Relaxed structures: Si7C5Ge2

One point defect at a time was put into Si7C5Ge2: Si vacancy (site 7 of 7); Ge vacancy (site 1 of 2). The perfect cell has 28 atoms. Its lattice was held, and the atoms relaxed.

Si7C5Ge2 (P1), relaxed in PBE (GPAW):
28
Lattice="-5.5716 1.6071 0.0163 0 6.4282 0 1.0422 -3.2141 -10.117" pbc="T T T"
C 0.981 -0.001 -9.956
C 0.981 3.214 -9.956
Si -0.898 -0.001 -9.536
Si -0.898 3.213 -9.536
C -1.505 -1.608 -8.657
C -1.505 1.606 -8.657
Si -3.452 1.607 -8.323
Si -3.452 4.821 -8.323
C -3.983 0.001 -7.349
C -3.983 3.215 -7.349
Si -0.319 -1.606 -7.169
Si -0.319 1.608 -7.169
Ge -1.021 0.001 -5.639
Ge -1.021 3.215 -5.639
Si -3.35 -0.001 -5.509
Si -3.35 3.213 -5.509
C -3.629 1.607 -4.446
C -3.629 4.821 -4.446
Si 0.201 0 -3.643
Si 0.201 3.214 -3.643
Si -2.336 1.608 -2.989
Si -2.336 4.823 -2.989
C -0.404 1.607 -2.745
C -0.404 4.821 -2.745
Ge -3.075 3.216 -1.448
Ge -3.075 6.43 -1.448
Si -5.349 3.213 -0.891
Si -5.349 6.428 -0.891

A neutral Si vacancy (site 7 of 7) in Si7C5Ge2 (P1), 28-atom cell, relaxed in PBE (GPAW):
27
Lattice="-5.5716 1.6071 0.0163 0 6.4282 0 1.0422 -3.2141 -10.117" pbc="T T T"
C 0.988 -0.006 -9.941
C -4.519 4.827 -9.922
Si -0.909 0.023 -9.601
Si -0.869 3.188 -9.598
C -1.484 -1.614 -8.705
C -1.498 1.612 -8.639
Si -3.461 1.607 -8.331
Si -3.435 4.821 -8.318
C -3.966 0.012 -7.358
C -4.011 3.2 -7.373
Si -0.301 -1.625 -7.213
Si -0.346 1.632 -7.139
Ge -1.061 -0.058 -5.581
Ge -1.112 3.287 -5.551
Si -3.426 -0.036 -5.481
Si -3.473 3.248 -5.505
C -3.975 4.814 -4.682
C -3.639 1.617 -4.446
Si 0.199 -0.034 -3.571
Si 0.16 3.26 -3.535
Si -2.375 1.61 -2.932
C -0.427 1.601 -2.719
C -0.131 4.839 -2.603
Ge -3.01 3.527 -1.579
Ge -2.93 6.075 -1.59
Si -5.282 3.225 -0.888
Si -5.205 6.419 -0.817

A neutral Ge vacancy (site 1 of 2) in Si7C5Ge2 (P1), 28-atom cell, relaxed in PBE (GPAW):
27
Lattice="-5.5716 1.6071 0.0163 0 6.4282 0 1.0422 -3.2141 -10.117" pbc="T T T"
C 0.987 -0.001 -9.952
C 0.969 3.224 -9.94
Si -0.898 -0.016 -9.543
Si -0.886 3.223 -9.442
C -1.499 -1.583 -8.589
C -1.48 1.576 -8.632
Si -3.42 1.601 -8.306
Si -3.475 4.831 -8.279
C -3.945 0.022 -7.306
C -3.986 3.198 -7.341
Si -0.332 1.26 -7.078
Si -0.325 -1.264 -7.041
Ge -0.965 3.193 -5.736
Si -3.174 0.019 -5.49
Si -3.314 3.212 -5.52
C -3.729 1.605 -4.518
C -3.588 4.832 -4.448
Si 0.021 0.024 -3.798
Si 0.19 3.223 -3.689
Si -2.345 1.538 -3.102
Si -2.343 4.845 -2.984
C -0.412 1.624 -2.762
C -0.425 4.832 -2.78
Ge -3.078 3.15 -1.474
Ge -3.076 6.46 -1.389
Si -5.361 3.215 -0.904
Si -5.371 6.44 -0.904
